Relaxed structures: GaAlAsSb

In GaAlAsSb, one As atom in 7 was replaced by O, Ge or Te. All runs used one cell of 28 atoms, in which the atoms and the lattice relaxed.

O substituting for As in GaAlAsSb (R3m), 1 in 7, spin-polarized, relaxed in PBE (VASP):
{"group": "R3", "cell": {"a": 10.994, "c": 20.778}, "sites": [["Al", "3a", 0, 0, 0.1476], ["Al", "9b", 0.0558, 0.8148, 0.8179], ["Al", "9b", 0.178, 0.474, 0.1486], ["As", "9b", 0.059, 0.8085, 0.1828], ["As", "9b", 0.141, 0.4139, 0.5186], ["Ga", "3a", 0, 0, 0.6436], ["Ga", "9b", 0.0475, 0.8104, 0.302], ["Ga", "9b", 0.1412, 0.426, 0.6386], ["O", "3a", 0, 0, 0.4924], ["Sb", "3a", 0, 0, 0.0182], ["Sb", "9b", 0.046, 0.8058, 0.6878], ["Sb", "9b", 0.1454, 0.4319, 0.0198]]}

Ge substituting for As in GaAlAsSb (R3m), 1 in 7, relaxed in PBE (VASP):
{"group": "R3", "cell": {"a": 11.127, "c": 20.921}, "sites": [["Al", "3a", 0, 0, 0.7079], ["Al", "9b", 0.0477, 0.2362, 0.3744], ["Al", "9b", 0.1418, 0.7134, 0.7083], ["As", "9b", 0.0463, 0.2372, 0.007], ["As", "9b", 0.1435, 0.7139, 0.3393], ["Ga", "3a", 0, 0, 0.2248], ["Ga", "9b", 0.0492, 0.2388, 0.8881], ["Ga", "9b", 0.1434, 0.7146, 0.2202], ["Ge", "3a", 0, 0, 0.3415], ["Sb", "3a", 0, 0, 0.8379], ["Sb", "9b", 0.0485, 0.2404, 0.5043], ["Sb", "9b", 0.1442, 0.7136, 0.8376]]}

Te substituting for As in GaAlAsSb (R3m), 1 in 7, relaxed in PBE (VASP):
{"group": "R3", "cell": {"a": 11.269, "c": 20.964}, "sites": [["Al", "3a", 0, 0, 0.1477], ["Al", "9b", 0.0462, 0.8078, 0.8145], ["Al", "9b", 0.1262, 0.4072, 0.1449], ["As", "9b", 0.0446, 0.81, 0.1846], ["As", "9b", 0.1444, 0.4327, 0.5168], ["Ga", "3a", 0, 0, 0.6498], ["Ga", "9b", 0.0489, 0.8105, 0.3047], ["Ga", "9b", 0.1432, 0.4306, 0.6367], ["Sb", "3a", 0, 0, 0.0185], ["Sb", "9b", 0.0499, 0.8062, 0.686], ["Sb", "9b", 0.1428, 0.4275, 0.0174], ["Te", "3a", 0, 0, 0.5174]]}
